Crystal record: SnGe3Si6 (Imm2)

The starting structure is that of Si (Fd-3m), with 3/10 of the Si replaced by Ge and 1/10 of the Si replaced by Sn in one ordered arrangement.

Our DFT code relaxed the cell in r2SCAN, with our DFT code's soft PAW datasets, plane waves to 500 eV, Gaussian smearing of 0.02 eV. A copy was also relaxed with the hybrid HSE06 (our DFT code) and PBEsol (our DFT code).

Computing times, on virtual CPUs of a shared AMD EPYC server
Method | k-points | One run
r2SCAN (our DFT code) | 6×6×6 | 90 s on 1 CPU
PBEsol (our DFT code) | 6×6×6 | 64 s on 1 CPU
r2SCAN+rVV10 (our DFT code) | 6×6×6 | 58 s on 1 CPU
Hartree-Fock (VASP) | 3×3×3 | not given
HSE06 (our DFT code) | 4×4×4 | 69 s on 2 CPUs
One run is the wall time to compute the 10-atom cell from scratch, at fixed geometry with those k-points, plus any analysis of its bands, orbitals and charges, which differs between methods. Semilocal runs correct the energies, forces and stresses of HSE06 (our DFT code) for a coarse k-mesh, and a single run's time leaves them out.

The HSE06 k-mesh is coarse, which can put its gap about 0.1 eV off.

data_SnGe3Si6
_symmetry_space_group_name_H-M 'Imm2'
_symmetry_Int_Tables_number 44
_cell_length_a 3.966
_cell_length_b 3.966
_cell_length_c 28.135
_cell_angle_alpha 90
_cell_angle_beta 90
_cell_angle_gamma 90
loop_
_atom_site_label
_atom_site_fract_x
_atom_site_fract_y
_atom_site_fract_z
Si1 0.5 0 0.2543
Si2 0 0 0.7071
Si3 0 0.5 0.3486
Si4 0 0 0.3015
Si5 0.5 0 0.4466
Si6 0 0 0.4934
Ge1 0 0.5 0.1589
Ge2 0 0 0.8976
Ge3 0.5 0 0.0417
Sn1 0 0 0.1003

Property | Method and value
Band gap (eV) | r2SCAN gives 0.26, HSE06 gives 0.64, PBEsol gives 0.00
Formation energy (eV/atom) | r2SCAN gives 0.054, HSE06 gives 0.053, PBEsol gives 0.051
Volume per atom (Å³) | r2SCAN gives 22.13, HSE06 gives 22.13, PBEsol gives 22.01
Bulk modulus (GPa) | PBEsol gives 79

The r2SCAN gap is so narrow that the bands may be crossed or inverted.

At 0 K, r2SCAN finds no imaginary vibration at the zone centre. In r2SCAN it is unstable against its elements.